Relaxed structures: Na2Li2CaBi2

In Na2Li2CaBi2, one Bi atom in 8 was replaced by Si, P or Sn. All runs used one cell of 28 atoms, in which the atoms and the lattice relaxed.

Si substituting for Bi in Na2Li2CaBi2 (R-3m), 1 in 8, relaxed in r2SCAN:
{"group": "R3m", "cell": {"a": 9.844, "c": 25.957}, "sites": [["Bi", "3a", 0, 0, 0.2627], ["Bi", "9b", 0.0011, 0.5005, 0.7382], ["Bi", "9b", 0.1673, 0.3345, 0.5941], ["Ca", "3a", 0, 0, 0.001], ["Ca", "9b", 0.1711, 0.3421, 0.3345], ["Li", "3a", 0, 0, 0.3941], ["Li", "3a", 0, 0, 0.6086], ["Li", "9b", 0.0139, 0.507, 0.3978], ["Li", "9b", 0.1673, 0.3346, 0.9393], ["Na", "3a", 0, 0, 0.1349], ["Na", "3a", 0, 0, 0.8632], ["Na", "9b", 0.1685, 0.337, 0.1987], ["Na", "9b", 0.1733, 0.3466, 0.4652], ["Si", "3a", 0, 0, 0.7324]]}

Si substituting for Bi in Na2Li2CaBi2 (R-3m), 1 in 8, relaxed in PBEsol:
{"group": "R3m", "cell": {"a": 9.809, "c": 25.653}, "sites": [["Bi", "3a", 0, 0, 0.2643], ["Bi", "9b", 0.0011, 0.5006, 0.7367], ["Bi", "9b", 0.1673, 0.3345, 0.5956], ["Ca", "3a", 0, 0, 0.0011], ["Ca", "9b", 0.1709, 0.3419, 0.3345], ["Li", "3a", 0, 0, 0.3925], ["Li", "3a", 0, 0, 0.6112], ["Li", "9b", 0.014, 0.507, 0.3958], ["Li", "9b", 0.1672, 0.3345, 0.9412], ["Na", "3a", 0, 0, 0.1353], ["Na", "3a", 0, 0, 0.8632], ["Na", "9b", 0.1691, 0.3382, 0.1985], ["Na", "9b", 0.1745, 0.349, 0.4651], ["Si", "3a", 0, 0, 0.7306]]}

Si substituting for Bi in Na2Li2CaBi2 (R-3m), 1 in 8, relaxed in r2SCAN+SOC:
{"group": "R3m", "cell": {"a": 9.83, "c": 25.999}, "sites": [["Bi", "3a", 0, 0, 0.2629], ["Bi", "9b", 0.0014, 0.5007, 0.7377], ["Bi", "9b", 0.1676, 0.3351, 0.5935], ["Ca", "3a", 0, 0, 0.0008], ["Ca", "9b", 0.1735, 0.3469, 0.335], ["Li", "3a", 0, 0, 0.3929], ["Li", "3a", 0, 0, 0.6085], ["Li", "9b", 0.015, 0.5075, 0.3999], ["Li", "9b", 0.1675, 0.3351, 0.9388], ["Na", "3a", 0, 0, 0.1349], ["Na", "3a", 0, 0, 0.862], ["Na", "9b", 0.1687, 0.3375, 0.1986], ["Na", "9b", 0.1734, 0.3468, 0.4651], ["Si", "3a", 0, 0, 0.7323]]}

Si substituting for Bi in Na2Li2CaBi2 (R-3m), 1 in 8, relaxed in HSE06:
{"group": "R3m", "cell": {"a": 9.836, "c": 26.026}, "sites": [["Bi", "3a", 0, 0, 0.7368], ["Bi", "9b", 0.0014, 0.5007, 0.739], ["Bi", "9b", 0.1672, 0.3344, 0.5954], ["Ca", "3a", 0, 0, 0.999], ["Ca", "9b", 0.0089, 0.5045, 0.9989], ["Li", "3a", 0, 0, 0.3907], ["Li", "3a", 0, 0, 0.6065], ["Li", "9b", 0.0012, 0.5006, 0.3939], ["Li", "9b", 0.1736, 0.3473, 0.9357], ["Na", "3a", 0, 0, 0.137], ["Na", "3a", 0, 0, 0.8648], ["Na", "9b", 0.0043, 0.5021, 0.1348], ["Na", "9b", 0.0144, 0.5072, 0.8681], ["Si", "3a", 0, 0, 0.2681]]}

P substituting for Bi in Na2Li2CaBi2 (R-3m), 1 in 8, relaxed in r2SCAN:
{"group": "R3m", "cell": {"a": 9.751, "c": 26.151}, "sites": [["Bi", "3a", 0, 0, 0.7351], ["Bi", "9b", 0.0001, 0.5, 0.7419], ["Bi", "9b", 0.1677, 0.3353, 0.596], ["Ca", "3a", 0, 0, 0.9994], ["Ca", "9b", 0.0369, 0.5185, 0.9989], ["Li", "3a", 0, 0, 0.42], ["Li", "3a", 0, 0, 0.6193], ["Li", "9b", 0.0042, 0.5021, 0.3908], ["Li", "9b", 0.176, 0.3519, 0.9249], ["Na", "3a", 0, 0, 0.1399], ["Na", "3a", 0, 0, 0.8673], ["Na", "9b", 0.1739, 0.3478, 0.2], ["Na", "9b", 0.1751, 0.3502, 0.4668], ["P", "3a", 0, 0, 0.2613]]}

P substituting for Bi in Na2Li2CaBi2 (R-3m), 1 in 8, relaxed in PBEsol:
{"group": "R3m", "cell": {"a": 9.707, "c": 25.915}, "sites": [["Bi", "3a", 0, 0, 0.2662], ["Bi", "9b", 0.0018, 0.5009, 0.7357], ["Bi", "9b", 0.167, 0.3339, 0.5927], ["Ca", "3a", 0, 0, 0.0001], ["Ca", "9b", 0.1855, 0.3709, 0.3346], ["Li", "3a", 0, 0, 0.3807], ["Li", "3a", 0, 0, 0.5803], ["Li", "9b", 0.019, 0.5095, 0.4074], ["Li", "9b", 0.1689, 0.3378, 0.9439], ["Na", "3a", 0, 0, 0.1325], ["Na", "3a", 0, 0, 0.8594], ["Na", "9b", 0.0163, 0.5082, 0.1336], ["Na", "9b", 0.0181, 0.5091, 0.8665], ["P", "3a", 0, 0, 0.7373]]}

P substituting for Bi in Na2Li2CaBi2 (R-3m), 1 in 8, relaxed in r2SCAN+SOC:
{"group": "R3m", "cell": {"a": 9.737, "c": 26.204}, "sites": [["Bi", "3a", 0, 0, 0.2652], ["Bi", "9b", 0, 0.5, 0.258], ["Bi", "9b", 0.0021, 0.5011, 0.7372], ["Ca", "3a", 0, 0, 0.0006], ["Ca", "9b", 0.1858, 0.3715, 0.3345], ["Li", "3a", 0, 0, 0.3805], ["Li", "3a", 0, 0, 0.5794], ["Li", "9b", 0.0189, 0.5094, 0.4093], ["Li", "9b", 0.1688, 0.3376, 0.9419], ["Na", "3a", 0, 0, 0.1325], ["Na", "3a", 0, 0, 0.8599], ["Na", "9b", 0.0166, 0.5083, 0.1334], ["Na", "9b", 0.0177, 0.5088, 0.8666], ["P", "3a", 0, 0, 0.7386]]}

P substituting for Bi in Na2Li2CaBi2 (R-3m), 1 in 8, relaxed in HSE06:
{"group": "R3m", "cell": {"a": 9.739, "c": 26.2}, "sites": [["Bi", "3a", 0, 0, 0.7344], ["Bi", "9b", 0.0004, 0.5002, 0.7418], ["Bi", "9b", 0.1676, 0.3353, 0.5964], ["Ca", "3a", 0, 0, 0.9996], ["Ca", "9b", 0.0372, 0.5186, 0.9988], ["Li", "3a", 0, 0, 0.4197], ["Li", "3a", 0, 0, 0.6192], ["Li", "9b", 0.0042, 0.5021, 0.3907], ["Li", "9b", 0.1763, 0.3526, 0.925], ["Na", "3a", 0, 0, 0.1403], ["Na", "3a", 0, 0, 0.8674], ["Na", "9b", 0.1745, 0.349, 0.1998], ["Na", "9b", 0.1754, 0.3509, 0.4668], ["P", "3a", 0, 0, 0.2614]]}

Sn substituting for Bi in Na2Li2CaBi2 (R-3m), 1 in 8, relaxed in r2SCAN:
{"group": "R3m", "cell": {"a": 9.917, "c": 26.09}, "sites": [["Bi", "3a", 0, 0, 0.261], ["Bi", "9b", 0.0002, 0.5001, 0.7382], ["Bi", "9b", 0.1668, 0.3336, 0.5951], ["Ca", "3a", 0, 0, 0.0003], ["Ca", "9b", 0.0024, 0.5012, 0.0005], ["Li", "3a", 0, 0, 0.3997], ["Li", "3a", 0, 0, 0.6105], ["Li", "9b", 0, 0.5, 0.6035], ["Li", "9b", 0.0039, 0.502, 0.3957], ["Na", "3a", 0, 0, 0.1345], ["Na", "3a", 0, 0, 0.8649], ["Na", "9b", 0.1691, 0.3381, 0.1988], ["Na", "9b", 0.1712, 0.3424, 0.4662], ["Sn", "3a", 0, 0, 0.7349]]}

Sn substituting for Bi in Na2Li2CaBi2 (R-3m), 1 in 8, relaxed in PBEsol:
{"group": "R3m", "cell": {"a": 9.882, "c": 25.771}, "sites": [["Bi", "3a", 0, 0, 0.2629], ["Bi", "9b", 0.0004, 0.5002, 0.7366], ["Bi", "9b", 0.1667, 0.3334, 0.5966], ["Ca", "3a", 0, 0, 0.0005], ["Ca", "9b", 0.0012, 0.5006, 0.0005], ["Li", "3a", 0, 0, 0.3968], ["Li", "3a", 0, 0, 0.6113], ["Li", "9b", 0.0001, 0.5, 0.606], ["Li", "9b", 0.0041, 0.5021, 0.3938], ["Na", "3a", 0, 0, 0.1347], ["Na", "3a", 0, 0, 0.8648], ["Na", "9b", 0.1691, 0.3382, 0.1985], ["Na", "9b", 0.1718, 0.3436, 0.4663], ["Sn", "3a", 0, 0, 0.7339]]}

Sn substituting for Bi in Na2Li2CaBi2 (R-3m), 1 in 8, relaxed in r2SCAN+SOC:
{"group": "R3m", "cell": {"a": 9.896, "c": 26.176}, "sites": [["Bi", "3a", 0, 0, 0.7397], ["Bi", "9b", 0.0008, 0.5004, 0.7384], ["Bi", "9b", 0.1669, 0.3337, 0.595], ["Ca", "3a", 0, 0, 0.9998], ["Ca", "9b", 0.1685, 0.3371, 0.3325], ["Li", "3a", 0, 0, 0.3862], ["Li", "3a", 0, 0, 0.5967], ["Li", "9b", 0.1667, 0.3333, 0.7321], ["Li", "9b", 0.1692, 0.3385, 0.9369], ["Na", "3a", 0, 0, 0.1358], ["Na", "3a", 0, 0, 0.8653], ["Na", "9b", 0.0084, 0.5042, 0.1347], ["Na", "9b", 0.0128, 0.5064, 0.8673], ["Sn", "3a", 0, 0, 0.2659]]}

Sn substituting for Bi in Na2Li2CaBi2 (R-3m), 1 in 8, relaxed in HSE06:
{"group": "R3m", "cell": {"a": 9.9, "c": 26.218}, "sites": [["Bi", "3a", 0, 0, 0.7397], ["Bi", "9b", 0.0001, 0.5001, 0.2616], ["Bi", "9b", 0.0003, 0.5002, 0.7373], ["Ca", "3a", 0, 0, 0.9998], ["Ca", "9b", 0.1703, 0.3405, 0.3329], ["Li", "3a", 0, 0, 0.3863], ["Li", "3a", 0, 0, 0.5962], ["Li", "9b", 0.1668, 0.3337, 0.7315], ["Li", "9b", 0.1684, 0.3369, 0.939], ["Na", "3a", 0, 0, 0.135], ["Na", "3a", 0, 0, 0.8652], ["Na", "9b", 0.0081, 0.5041, 0.1347], ["Na", "9b", 0.0128, 0.5064, 0.8669], ["Sn", "3a", 0, 0, 0.266]]}
